Relaxed structures: LaTaO4

Biaxial strain was applied to LaTaO4 in the (001) plane. Positive strain is tensile. The atoms and the rest of the lattice relaxed, so that the only stress is the imposed one.

LaTaO4 (Pbca), unstable to distortion according to a learned potential, relaxed in HSE06:
{"group": "Pbca", "cell": {"a": 7.537, "b": 7.892, "c": 11.16}, "sites": [["La", "8c", 0.2297, 0.129, 0.9733], ["O", "8c", 0.0131, 0.1263, 0.768], ["O", "8c", 0.065, 0.639, 0.4209], ["O", "8c", 0.0776, 0.107, 0.4152], ["O", "8c", 0.2498, 0.6253, 0.192], ["Ta", "8c", 0.0013, 0.6207, 0.2479]]}

LaTaO4 (Pbca), unstable to distortion according to a learned potential, relaxed in PBEsol:
{"group": "Pbca", "cell": {"a": 7.524, "b": 7.897, "c": 11.039}, "sites": [["La", "8c", 0.229, 0.1284, 0.9721], ["O", "8c", 0.0132, 0.1262, 0.7678], ["O", "8c", 0.0665, 0.6384, 0.4227], ["O", "8c", 0.0777, 0.1079, 0.4178], ["O", "8c", 0.2495, 0.1257, 0.1913], ["Ta", "8c", 0.0017, 0.622, 0.2476]]}

LaTaO4 (Pbca), unstable to distortion according to a learned potential, relaxed in r2SCAN:
{"group": "Pbca", "cell": {"a": 7.527, "b": 7.956, "c": 11.105}, "sites": [["La", "8c", 0.2419, 0.1278, 0.9736], ["O", "8c", 0.0055, 0.1264, 0.7574], ["O", "8c", 0.0674, 0.6304, 0.4211], ["O", "8c", 0.0715, 0.1179, 0.4191], ["O", "8c", 0.2497, 0.126, 0.1933], ["Ta", "8c", 0.0008, 0.6159, 0.2491]]}

LaTaO4 (Pbca), unstable to distortion according to a learned potential, relaxed in r2SCAN+SOC:
{"group": "Pbca", "cell": {"a": 7.524, "b": 7.957, "c": 11.1}, "sites": [["La", "8c", 0.2435, 0.1277, 0.9737], ["O", "8c", 0.0044, 0.1265, 0.7559], ["O", "8c", 0.0677, 0.6291, 0.421], ["O", "8c", 0.0709, 0.1192, 0.4194], ["O", "8c", 0.2498, 0.126, 0.1933], ["Ta", "8c", 0.0006, 0.6157, 0.2493]]}

LaTaO4 (Pbca), -2.4% biaxial strain in the (001) plane, relaxed in HSE06:
{"group": "Pbca", "cell": {"a": 7.348, "b": 7.708, "c": 11.453}, "sites": [["La", "8c", 0.2293, 0.1289, 0.9774], ["O", "8c", 0.0183, 0.1253, 0.7739], ["O", "8c", 0.0664, 0.6442, 0.4186], ["O", "8c", 0.0738, 0.1015, 0.4122], ["O", "8c", 0.2487, 0.1279, 0.1901], ["Ta", "8c", 0.0013, 0.6229, 0.2475]]}

LaTaO4 (Pbca), -2.4% biaxial strain in the (001) plane, relaxed in PBEsol:
{"group": "Pbca", "cell": {"a": 7.331, "b": 7.721, "c": 11.353}, "sites": [["La", "8c", 0.2279, 0.129, 0.9761], ["O", "8c", 0.0189, 0.1251, 0.7743], ["O", "8c", 0.0675, 0.6438, 0.4201], ["O", "8c", 0.0743, 0.1016, 0.4141], ["O", "8c", 0.2481, 0.1295, 0.189], ["Ta", "8c", 0.002, 0.6227, 0.2474]]}

LaTaO4 (Pbca), -2.4% biaxial strain in the (001) plane, relaxed in r2SCAN:
{"group": "Pbca", "cell": {"a": 7.346, "b": 7.765, "c": 11.435}, "sites": [["La", "8c", 0.2323, 0.128, 0.9769], ["O", "8c", 0.0161, 0.1248, 0.7713], ["O", "8c", 0.0668, 0.6421, 0.4189], ["O", "8c", 0.0717, 0.1047, 0.4138], ["O", "8c", 0.2483, 0.1293, 0.1907], ["Ta", "8c", 0.0018, 0.6223, 0.2478]]}

LaTaO4 (Pbca), -2.4% biaxial strain in the (001) plane, relaxed in r2SCAN+SOC:
{"group": "Pbca", "cell": {"a": 7.343, "b": 7.766, "c": 11.431}, "sites": [["La", "8c", 0.2333, 0.1277, 0.9769], ["O", "8c", 0.0154, 0.1248, 0.7703], ["O", "8c", 0.0668, 0.6413, 0.4189], ["O", "8c", 0.0713, 0.1059, 0.4142], ["O", "8c", 0.2485, 0.129, 0.1908], ["Ta", "8c", 0.0016, 0.6227, 0.2478]]}

LaTaO4 (Pbca), -1.2% biaxial strain in the (001) plane, relaxed in HSE06:
{"group": "Pbca", "cell": {"a": 7.439, "b": 7.803, "c": 11.302}, "sites": [["La", "8c", 0.2307, 0.1279, 0.9758], ["O", "8c", 0.0149, 0.1255, 0.7701], ["O", "8c", 0.0656, 0.6411, 0.4198], ["O", "8c", 0.075, 0.1058, 0.4142], ["O", "8c", 0.2495, 0.1263, 0.1913], ["Ta", "8c", 0.0008, 0.6239, 0.2477]]}

LaTaO4 (Pbca), -1.2% biaxial strain in the (001) plane, relaxed in PBEsol:
{"group": "Pbca", "cell": {"a": 7.421, "b": 7.816, "c": 11.186}, "sites": [["La", "8c", 0.2307, 0.1275, 0.9745], ["O", "8c", 0.0144, 0.1253, 0.7689], ["O", "8c", 0.0672, 0.6396, 0.4215], ["O", "8c", 0.0748, 0.1077, 0.4169], ["O", "8c", 0.2487, 0.1263, 0.1904], ["Ta", "8c", 0.0015, 0.624, 0.2475]]}

LaTaO4 (Pbca), -1.2% biaxial strain in the (001) plane, relaxed in r2SCAN:
{"group": "Pbca", "cell": {"a": 7.436, "b": 7.861, "c": 11.263}, "sites": [["La", "8c", 0.2391, 0.1264, 0.9756], ["O", "8c", 0.0085, 0.1253, 0.7614], ["O", "8c", 0.067, 0.6341, 0.4201], ["O", "8c", 0.0712, 0.1146, 0.4172], ["O", "8c", 0.2493, 0.1263, 0.1921], ["Ta", "8c", 0.0009, 0.6225, 0.2486]]}

LaTaO4 (Pbca), -1.2% biaxial strain in the (001) plane, relaxed in r2SCAN+SOC:
{"group": "Pbca", "cell": {"a": 7.433, "b": 7.862, "c": 11.256}, "sites": [["La", "8c", 0.2422, 0.1259, 0.9758], ["O", "8c", 0.0061, 0.1252, 0.7582], ["O", "8c", 0.0674, 0.6316, 0.4198], ["O", "8c", 0.0703, 0.1177, 0.4178], ["O", "8c", 0.2495, 0.1259, 0.1922], ["Ta", "8c", 0.0007, 0.6234, 0.249]]}

LaTaO4 (Pbca), +1.2% biaxial strain in the (001) plane, relaxed in HSE06:
{"group": "Pbca", "cell": {"a": 7.619, "b": 7.992, "c": 11.02}, "sites": [["La", "8c", 0.2296, 0.1249, 0.9715], ["O", "8c", 0.0116, 0.1246, 0.7664], ["O", "8c", 0.0642, 0.6378, 0.4217], ["O", "8c", 0.0794, 0.1101, 0.4164], ["O", "8c", 0.2489, 0.626, 0.1926], ["Ta", "8c", 0.0013, 0.6353, 0.2472]]}

LaTaO4 (Pbca), +1.2% biaxial strain in the (001) plane, relaxed in PBEsol:
{"group": "Pbca", "cell": {"a": 7.601, "b": 8.006, "c": 10.881}, "sites": [["La", "8c", 0.2315, 0.124, 0.9701], ["O", "8c", 0.0103, 0.1238, 0.7642], ["O", "8c", 0.0661, 0.6361, 0.424], ["O", "8c", 0.0786, 0.1129, 0.4199], ["O", "8c", 0.2498, 0.6254, 0.1923], ["Ta", "8c", 0.0014, 0.6348, 0.2474]]}

LaTaO4 (Pbca), +1.2% biaxial strain in the (001) plane, relaxed in r2SCAN:
{"group": "Pbca", "cell": {"a": 7.617, "b": 8.052, "c": 10.957}, "sites": [["La", "8c", 0.2416, 0.1211, 0.9715], ["O", "8c", 0.0048, 0.1229, 0.7569], ["O", "8c", 0.0674, 0.6311, 0.4222], ["O", "8c", 0.0729, 0.1203, 0.4203], ["O", "8c", 0.2498, 0.6259, 0.194], ["Ta", "8c", 0.0005, 0.6401, 0.2487]]}

LaTaO4 (Pbca), +1.2% biaxial strain in the (001) plane, relaxed in r2SCAN+SOC:
{"group": "Pbca", "cell": {"a": 7.614, "b": 8.053, "c": 10.95}, "sites": [["La", "8c", 0.2433, 0.1208, 0.9715], ["O", "8c", 0.0039, 0.1226, 0.7556], ["O", "8c", 0.0677, 0.6302, 0.4221], ["O", "8c", 0.0722, 0.1214, 0.4205], ["O", "8c", 0.2498, 0.6261, 0.1941], ["Ta", "8c", 0.0004, 0.6404, 0.2489]]}

LaTaO4 (Pbca), +2.4% biaxial strain in the (001) plane, relaxed in HSE06:
{"group": "Pbca", "cell": {"a": 7.71, "b": 8.087, "c": 10.898}, "sites": [["La", "8c", 0.2272, 0.1336, 0.9695], ["O", "8c", 0.0129, 0.1283, 0.7677], ["O", "8c", 0.0627, 0.6378, 0.4225], ["O", "8c", 0.0829, 0.1067, 0.4165], ["O", "8c", 0.248, 0.6214, 0.1926], ["Ta", "8c", 0.0033, 0.6057, 0.2479]]}

LaTaO4 (Pbca), +2.4% biaxial strain in the (001) plane, relaxed in PBEsol:
{"group": "Pbca", "cell": {"a": 7.691, "b": 8.101, "c": 10.752}, "sites": [["La", "8c", 0.229, 0.1322, 0.968], ["O", "8c", 0.0112, 0.1286, 0.7649], ["O", "8c", 0.0652, 0.6353, 0.4248], ["O", "8c", 0.0813, 0.11, 0.4204], ["O", "8c", 0.2492, 0.6223, 0.1927], ["Ta", "8c", 0.0027, 0.6069, 0.2479]]}

LaTaO4 (Pbca), +2.4% biaxial strain in the (001) plane, relaxed in r2SCAN:
{"group": "Pbca", "cell": {"a": 7.707, "b": 8.147, "c": 10.821}, "sites": [["La", "8c", 0.238, 0.1322, 0.9692], ["O", "8c", 0.007, 0.128, 0.7594], ["O", "8c", 0.0662, 0.6314, 0.4233], ["O", "8c", 0.0758, 0.1157, 0.4206], ["O", "8c", 0.2495, 0.6214, 0.1942], ["Ta", "8c", 0.0018, 0.6044, 0.2488]]}

LaTaO4 (Pbca), +2.4% biaxial strain in the (001) plane, relaxed in r2SCAN+SOC:
{"group": "Pbca", "cell": {"a": 7.704, "b": 8.148, "c": 10.816}, "sites": [["La", "8c", 0.2397, 0.1319, 0.9694], ["O", "8c", 0.0059, 0.128, 0.7578], ["O", "8c", 0.0667, 0.6302, 0.4233], ["O", "8c", 0.0747, 0.1172, 0.421], ["O", "8c", 0.2495, 0.6213, 0.1944], ["Ta", "8c", 0.0015, 0.6045, 0.249]]}

LaTaO4 (Pbca), +2.4% biaxial strain in the (001) plane, other dimensions held, relaxed in HSE06:
{"group": "Pbca", "cell": {"a": 7.71, "b": 8.087, "c": 11.155}, "sites": [["La", "8c", 0.2226, 0.1353, 0.9707], ["O", "8c", 0.0159, 0.1278, 0.7718], ["O", "8c", 0.0604, 0.6413, 0.4203], ["O", "8c", 0.086, 0.1015, 0.4119], ["O", "8c", 0.2466, 0.6222, 0.1918], ["Ta", "8c", 0.0038, 0.6052, 0.2479]]}

LaTaO4 (Pbca), +2.4% biaxial strain in the (001) plane, other dimensions held, relaxed in PBEsol:
{"group": "Pbca", "cell": {"a": 7.691, "b": 8.101, "c": 11.024}, "sites": [["La", "8c", 0.2231, 0.1338, 0.9698], ["O", "8c", 0.0147, 0.1284, 0.7697], ["O", "8c", 0.0628, 0.6389, 0.4223], ["O", "8c", 0.0848, 0.1043, 0.4154], ["O", "8c", 0.2481, 0.6227, 0.1918], ["Ta", "8c", 0.0029, 0.6063, 0.2478]]}

LaTaO4 (Pbca), +2.4% biaxial strain in the (001) plane, other dimensions held, relaxed in r2SCAN:
{"group": "Pbca", "cell": {"a": 7.707, "b": 8.147, "c": 11.105}, "sites": [["La", "8c", 0.2304, 0.1332, 0.9713], ["O", "8c", 0.0116, 0.1272, 0.7657], ["O", "8c", 0.0631, 0.6366, 0.4211], ["O", "8c", 0.0797, 0.1092, 0.4156], ["O", "8c", 0.2484, 0.6223, 0.1935], ["Ta", "8c", 0.0025, 0.6043, 0.2485]]}

LaTaO4 (Pbca), +2.4% biaxial strain in the (001) plane, other dimensions held, relaxed in r2SCAN+SOC:
{"group": "Pbca", "cell": {"a": 7.704, "b": 8.148, "c": 11.099}, "sites": [["La", "8c", 0.2306, 0.1332, 0.9713], ["O", "8c", 0.0115, 0.1272, 0.7657], ["O", "8c", 0.0631, 0.6366, 0.421], ["O", "8c", 0.0795, 0.1094, 0.4157], ["O", "8c", 0.2484, 0.6223, 0.1935], ["Ta", "8c", 0.0024, 0.6041, 0.2485]]}
